Relaxed structures: Na2NiO2

In Na2NiO2, every Ni atom was replaced by Cr or Cu. Each began in the structure of Na2NiO2, and the atoms and the lattice relaxed within its symmetry.

Na2NiO2 (Immm), relaxed in PBEsol (SIESTA):
{"group": "Immm", "cell": {"a": 2.843, "b": 4.567, "c": 9.422}, "sites": [["Na", "4i", 0, 0, 0.3263], ["Ni", "2a", 0, 0, 0], ["O", "4j", 0, 0.5, 0.369]]}

Na2CrO2 (Immm), spin-polarized, relaxed in PBEsol (SIESTA):
{"group": "Immm", "cell": {"a": 2.931, "b": 4.676, "c": 9.793}, "sites": [["Cr", "2a", 0, 0, 0], ["Na", "4i", 0, 0, 0.3189], ["O", "4j", 0, 0.5, 0.3674]]}

Na2CuO2 (Immm), spin-polarized, relaxed in PBE (GPAW):
{"group": "Immm", "cell": {"a": 3.008, "b": 4.544, "c": 9.921}, "sites": [["Cu", "2a", 0, 0, 0], ["Na", "4i", 0, 0, 0.3132], ["O", "4j", 0, 0.5, 0.367]]}

Na2CuO2 (Immm), spin-polarized, relaxed in PBEsol (SIESTA) (doubtful):
{"group": "Immm", "cell": {"a": 2.977, "b": 4.509, "c": 9.761}, "sites": [["Cu", "2a", 0, 0, 0], ["Na", "4i", 0, 0, 0.3169], ["O", "4j", 0, 0.5, 0.3682]]}
